Relaxed structures: HfZrTiSe6

In HfZrTiSe6, one Zr atom in 4 was replaced by Nb, Sb or Lu. All runs used one cell of 36 atoms, in which the atoms and the lattice relaxed.

Nb substituting for Zr in HfZrTiSe6 (P3m1), 1 in 4, relaxed in PBE+D3(BJ) (VASP):
{"group": "P3m1", "cell": {"a": 7.241, "c": 17.925}, "sites": [["Hf", "1a", 0, 0, 0.9969], ["Hf", "3d", 0.5, 0.0001, 0.9975], ["Nb", "1a", 0, 0, 0.3373], ["Se", "1b", "1/3", "2/3", 0.2444], ["Se", "1b", "1/3", "2/3", 0.5819], ["Se", "1b", "1/3", "2/3", 0.9069], ["Se", "1c", "2/3", "1/3", 0.0884], ["Se", "1c", "2/3", "1/3", 0.429], ["Se", "1c", "2/3", "1/3", 0.7491], ["Se", "3d", 0.1627, 0.3253, 0.4281], ["Se", "3d", 0.1664, 0.3328, 0.088], ["Se", "3d", 0.1669, 0.3339, 0.7495], ["Se", "3d", 0.3251, 0.1625, 0.2455], ["Se", "3d", 0.3325, 0.1663, 0.5823], ["Se", "3d", 0.3338, 0.1669, 0.9066], ["Ti", "1a", 0, 0, 0.6664], ["Ti", "3d", 0.0001, 0.5, 0.6657], ["Zr", "3d", 0.5001, 0.0002, 0.3366]]}

Sb substituting for Zr in HfZrTiSe6 (P3m1), 1 in 4, relaxed in PBE+D3(BJ) (VASP):
{"group": "P3m1", "cell": {"a": 7.359, "c": 17.857}, "sites": [["Hf", "1a", 0, 0, 0.9964], ["Hf", "3d", 0.0002, 0.5001, 0.9963], ["Sb", "1a", 0, 0, 0.3379], ["Se", "1b", "1/3", "2/3", 0.2457], ["Se", "1b", "1/3", "2/3", 0.5836], ["Se", "1b", "1/3", "2/3", 0.9066], ["Se", "1c", "2/3", "1/3", 0.0861], ["Se", "1c", "2/3", "1/3", 0.4284], ["Se", "1c", "2/3", "1/3", 0.749], ["Se", "3d", 0.1668, 0.3335, 0.0858], ["Se", "3d", 0.1668, 0.3335, 0.7489], ["Se", "3d", 0.1718, 0.3435, 0.4295], ["Se", "3d", 0.3334, 0.1667, 0.9067], ["Se", "3d", 0.3334, 0.1667, 0.5843], ["Se", "3d", 0.3415, 0.1708, 0.2451], ["Ti", "1a", 0, 0, 0.6665], ["Ti", "3d", 0.5001, 0.0003, 0.6665], ["Zr", "3d", 0.5001, 0.0002, 0.3369]]}

Lu substituting for Zr in HfZrTiSe6 (P3m1), 1 in 4, relaxed in PBE+D3(BJ) (VASP):
{"group": "P3m1", "cell": {"a": 7.326, "c": 17.877}, "sites": [["Hf", "1a", 0, 0, 0.9968], ["Hf", "3d", 0.5, 0, 0.9965], ["Lu", "1a", 0, 0, 0.337], ["Se", "1b", "1/3", "2/3", 0.245], ["Se", "1b", "1/3", "2/3", 0.5842], ["Se", "1b", "1/3", "2/3", 0.9063], ["Se", "1c", "2/3", "1/3", 0.0861], ["Se", "1c", "2/3", "1/3", 0.429], ["Se", "1c", "2/3", "1/3", 0.7494], ["Se", "3d", 0.1665, 0.3331, 0.7492], ["Se", "3d", 0.1668, 0.3335, 0.0863], ["Se", "3d", 0.1708, 0.3416, 0.4296], ["Se", "3d", 0.3331, 0.1665, 0.9065], ["Se", "3d", 0.3335, 0.1668, 0.5839], ["Se", "3d", 0.3413, 0.1706, 0.2445], ["Ti", "1a", 0, 0, 0.6664], ["Ti", "3d", 0.5, 0.0001, 0.6664], ["Zr", "3d", 0.5, 0.0001, 0.3369]]}
